Monoclinic Li3Co4SbO8 from first principles

The starting structure is Materials Project mp-756225.

VASP relaxed the atoms and the lattice in PBE+U, with PBE PAW potentials (Li_sv, O, Co, Sb), a 520 eV cutoff, Gaussian smearing of 0.05 eV, U = 3.32 eV on Co d and 5×5×5 k-points along the computed cell's own vectors. r2SCAN was run once at that geometry, with no U, from the same starting spins. The spins are collinear and spin–orbit coupling is left out, so no moment has an orbital part. An atom's moment is the part within a sphere round it, so the atoms' moments needn't add up to the cell's. In a test, such moments on V to Ni lay typically 0.2 to 0.4 μB from measured ordered moments. In a test, a search of spin orders like the one below ended with antiparallel spins for three in four known antiferromagnets, and with parallel ones for seven in eight ferromagnets.

Computing times, on virtual CPUs of a shared Intel Xeon server
Method | k-points | Work | Runs | Total CPU time
PBE+U (VASP) | 5×5×5 | 1 cell of 16 atoms, relaxed | 16 | 17 h
r2SCAN (VASP) | 5×5×5 | 1 cell of 16 atoms, fixed geometry | 1 | 1.9 h
A total includes any relaxation, mostly from another method's geometry, and further runs for band edges, spin states, other properties or references, whose cells and meshes can differ.

The PBE+U formation energy is against the pure elements, each relaxed by the same method but with no U on Co. It includes the fitted corrections of Wang et al. (2021) that the Materials Project uses: −0.687 eV for each O and −1.638 eV for each Co. In a test on known compounds, such values lay typically 0.05 eV per atom from measured enthalpies, and over 0.18 in one case of ten. It doesn't show whether the crystal is stable against other compounds.

Net spin moment of the 16-atom cell: PBE+U gives 0.00 μB, r2SCAN gives 0.00 μB
Formation energy: PBE+U gives −1.747 eV/atom
Volume: PBE+U gives 9.85 Å³ per atom

In PBE+U the state given has antiparallel spins that cancel, and a gap at the computed k-points. Its spins started with sizes of 4 μB on Co. The crystal was first relaxed from a start with parallel spins, and two other patterns of signs were then tried at that geometry. The lower lay 32 meV per atom of Co below the first state, so it was relaxed in its turn and is the one given. The first had parallel spins, with a net moment of 12.00 μB for this cell. An order that wasn't tried may lie lower. The relaxation kept the symmetry of the atoms and their starting spins. Any distortions of under 0.02 Å were then averaged out.

The crystal is monoclinic (C2/m). Its 16-atom cell in POSCAR format:
Li3Co4SbO8
1.0
5.1358 -3.0692 0.0115
5.1358 3.0692 0.0115
-3.5841 0 4.9927
Li O Co Sb
3 8 4 1
Direct
0.5 0 0
0 0.5 0
0 0 0.5
0.7402 0.7402 0.2442
0.7382 0.2708 0.7707
0.2708 0.7382 0.7707
0.2598 0.2598 0.7558
0.2497 0.2497 0.2696
0.2618 0.7292 0.2293
0.7292 0.2618 0.2293
0.7503 0.7503 0.7304
0 0 0
0 0.5 0.5
0.5 0 0.5
0.5 0.5 0.5
0.5 0.5 0

Spin moments in μB, in the same order of atoms:
PBE+U: 0.00 0.00 0.00 0.00 −0.04 0.04 0.00 0.00 −0.04 0.04 0.00 2.66 2.69 −2.70 −2.65 0.00
r2SCAN: 0.00 0.00 0.00 0.00 −0.05 0.05 0.00 0.00 −0.05 0.05 0.00 2.59 2.65 −2.65 −2.59 0.00